Relaxed structures: MoFe2Pt

In MoFe2Pt, every Mo atom was replaced by Cr, Mn or W. Each began in the structure of MoFe2Pt, and the atoms and the lattice relaxed within its symmetry.

MoFe2Pt (I-4m2), spin-polarized, relaxed in LDA (our DFT code):
{"group": "I-4m2", "cell": {"a": 3.653, "c": 7.467}, "sites": [["Fe", "2b", 0, 0, 0.5], ["Fe", "2d", 0, 0.5, 0.75], ["Mo", "2a", 0, 0, 0], ["Pt", "2c", 0, 0.5, 0.25]]}

MoFe2Pt (I-4m2), spin-polarized, relaxed in r2SCAN (our DFT code) (doubtful):
{"group": "I-4m2", "cell": {"a": 3.734, "c": 7.798}, "sites": [["Fe", "2b", 0, 0, 0.5], ["Fe", "2d", 0, 0.5, 0.75], ["Mo", "2a", 0, 0, 0], ["Pt", "2c", 0, 0.5, 0.25]]}

CrFe2Pt (I-4m2), spin-polarized, relaxed in LDA (our DFT code) (doubtful):
{"group": "I-4m2", "cell": {"a": 3.588, "c": 7.22}, "sites": [["Cr", "2a", 0, 0, 0], ["Fe", "2b", 0, 0, 0.5], ["Fe", "2d", 0, 0.5, 0.75], ["Pt", "2c", 0, 0.5, 0.25]]}

CrFe2Pt (I-4m2), spin-polarized, relaxed in r2SCAN (our DFT code) (doubtful):
{"group": "I-4m2", "cell": {"a": 3.739, "c": 7.577}, "sites": [["Cr", "2a", 0, 0, 0], ["Fe", "2b", 0, 0, 0.5], ["Fe", "2d", 0, 0.5, 0.75], ["Pt", "2c", 0, 0.5, 0.25]]}

MnFe2Pt (I-4m2), spin-polarized, not the ground state, relaxed in LDA (our DFT code) (doubtful):
{"group": "I-4m2", "cell": {"a": 3.606, "c": 7.084}, "sites": [["Fe", "2b", 0, 0, 0.5], ["Fe", "2d", 0, 0.5, 0.75], ["Mn", "2a", 0, 0, 0], ["Pt", "2c", 0, 0.5, 0.25]]}

WFe2Pt (I-4m2), spin-polarized, relaxed in LDA (our DFT code):
{"group": "I-4m2", "cell": {"a": 3.658, "c": 7.48}, "sites": [["Fe", "2b", 0, 0, 0.5], ["Fe", "2d", 0, 0.5, 0.75], ["Pt", "2c", 0, 0.5, 0.25], ["W", "2a", 0, 0, 0]]}

WFe2Pt (I-4m2), spin-polarized, relaxed in r2SCAN (our DFT code) (doubtful):
{"group": "I-4m2", "cell": {"a": 3.723, "c": 7.787}, "sites": [["Fe", "2b", 0, 0, 0.5], ["Fe", "2d", 0, 0.5, 0.75], ["Pt", "2c", 0, 0.5, 0.25], ["W", "2a", 0, 0, 0]]}

MnFe2Pt (I-4m2), held on the lattice of MoFe2Pt, spin-polarized, relaxed in PBEsol (VASP) (doubtful):
{"group": "I-4m2", "cell": {"a": 3.689, "c": 7.566}, "sites": [["Fe", "2b", 0, 0, 0.5], ["Fe", "2d", 0, 0.5, 0.75], ["Mn", "2a", 0, 0, 0], ["Pt", "2c", 0, 0.5, 0.25]]}

MnFe2Pt (I-4m2), held on the lattice of MoFe2Pt, spin-polarized, relaxed in LDA (our DFT code) (doubtful):
{"group": "I-4m2", "cell": {"a": 3.653, "c": 7.467}, "sites": [["Fe", "2b", 0, 0, 0.5], ["Fe", "2d", 0, 0.5, 0.75], ["Mn", "2a", 0, 0, 0], ["Pt", "2c", 0, 0.5, 0.25]]}

MnFe2Pt (I-4m2), held on the lattice of MoFe2Pt, spin-polarized, relaxed in r2SCAN (our DFT code) (doubtful):
{"group": "I-4m2", "cell": {"a": 3.734, "c": 7.797}, "sites": [["Fe", "2b", 0, 0, 0.5], ["Fe", "2d", 0, 0.5, 0.75], ["Mn", "2a", 0, 0, 0], ["Pt", "2c", 0, 0.5, 0.25]]}
